Computed properties of ZrTaNbGa9 (Cm)

This crystal was derived from ZrTa2Ga9 (C2/m; itself made from TaGa3 by substitution) by replacing 50% of the Ta by Nb in an ordered pattern.

The geometry is from PBEsol (GPAW, 550 eV cutoff) under symmetry constraints. Values from the machine-learned potential PET-OMat-S follow a separate relaxation.

Computing times, on virtual CPUs of a shared server
Method | k-points | One run
PBEsol (GPAW) | 6×6×6 | 2.2 min on 8 CPUs
SCAN (GPAW) | 6×6×6 | 4.8 min on 8 CPUs
PET-OMat-S | n/a | under 1 s on 1 CPU
One run is the wall time to compute the 12-atom cell from scratch, at fixed geometry with those k-points, plus any analysis of its bands, orbitals and charges, which differs between methods.

The density of states is a broadened average over interpolated bands, and can be 20% or more from the value at the Fermi level itself.

Property | PBEsol | PET-OMat-S
Formation energy (eV/atom) | −0.394 | −0.302
Volume per atom (Å³) | 15.95 | 16.55
Bulk modulus (GPa) | n/a | 114
Density of states within 0.4 eV of E_F (states/eV per atom) | 0.22 | n/a

It has no band gap in PBEsol, and the states at the Fermi level are mainly Nb d, Ta d and Zr d.

At 0 K, PET-OMat-S finds no imaginary vibration in a supercell of 24 atoms.

The crystal is monoclinic (Cm). Its primitive cell in extended XYZ format, in Å:
12
Lattice="6.9573 -2.693 -0.0382 6.9573 2.693 -0.0382 -0.6723 0 5.1125" pbc="T T T"
Ga 6.624 0 2.523
Ga 9.064 -1.345 1.648
Ga 6.286 -1.341 5.074
Ga 1.782 0 4.261
Ga 4.178 -1.344 3.388
Ga 9.064 1.345 1.648
Ga 11.456 0 0.771
Ga 6.286 1.341 5.074
Ga 4.178 1.344 3.388
Zr -0.336 0 2.557
Nb 8.711 0 4.195
Ta 4.532 0 0.84